Relaxed structures: Zr2CrN

In Zr2CrN, every Zr atom was replaced by Ti or Hf. Each began in the structure of Zr2CrN, and the atoms and the lattice relaxed within its symmetry.

Zr2CrN (R-3m), spin-polarized, relaxed in HSE03:
{"group": "R-3m", "cell": {"a": 3.227, "c": 22.564}, "sites": [["Cr", "3a", 0, 0, 0], ["N", "3b", 0, 0, 0.5], ["Zr", "6c", 0, 0, 0.2228]]}

Ti2CrN (R-3m), spin-polarized, unstable to distortion according to a learned potential, relaxed in PBEsol:
{"group": "R-3m", "cell": {"a": 2.878, "c": 19.845}, "sites": [["Cr", "3a", 0, 0, 0], ["N", "3b", 0, 0, 0.5], ["Ti", "6c", 0, 0, 0.2283]]}

Ti2CrN (R-3m), spin-polarized, unstable to distortion according to a learned potential, relaxed in HSE06 (doubtful):
{"group": "R-3m", "cell": {"a": 2.975, "c": 21.322}, "sites": [["Cr", "3a", 0, 0, 0], ["N", "3b", 0, 0, 0.5], ["Ti", "6c", 0, 0, 0.2205]]}

Hf2CrN (R-3m), spin-polarized, relaxed in PBEsol (doubtful: two programs disagree under PBEsol):
{"group": "R-3m", "cell": {"a": 3.096, "c": 20.943}, "sites": [["Cr", "3a", 0, 0, 0], ["Hf", "6c", 0, 0, 0.2309], ["N", "3b", 0, 0, 0.5]]}

Hf2CrN (R-3m), spin-polarized, relaxed in HSE03:
{"group": "R-3m", "cell": {"a": 3.186, "c": 22.385}, "sites": [["Cr", "3a", 0, 0, 0], ["Hf", "6c", 0, 0, 0.2236], ["N", "3b", 0, 0, 0.5]]}

Hf2CrN (R-3m), spin-polarized, relaxed in HSE06:
{"group": "R-3m", "cell": {"a": 3.186, "c": 22.376}, "sites": [["Cr", "3a", 0, 0, 0], ["Hf", "6c", 0, 0, 0.2235], ["N", "3b", 0, 0, 0.5]]}

Ti2CrN (R-3m), held on the lattice of Zr2CrN, spin-polarized, relaxed in r2SCAN:
{"group": "R-3m", "cell": {"a": 3.226, "c": 22.386}, "sites": [["Cr", "3a", 0, 0, 0], ["N", "3b", 0, 0, 0.5], ["Ti", "6c", 0, 0, 0.2149]]}

Ti2CrN (R-3m), held on the lattice of Zr2CrN, spin-polarized, relaxed in PBEsol:
{"group": "R-3m", "cell": {"a": 3.143, "c": 20.977}, "sites": [["Cr", "3a", 0, 0, 0], ["N", "3b", 0, 0, 0.5], ["Ti", "6c", 0, 0, 0.2208]]}

Ti2CrN (R-3m), held on the lattice of Zr2CrN, spin-polarized, relaxed in HSE06:
{"group": "R-3m", "cell": {"a": 3.228, "c": 22.549}, "sites": [["Cr", "3a", 0, 0, 0], ["N", "3b", 0, 0, 0.5], ["Ti", "6c", 0, 0, 0.2136]]}
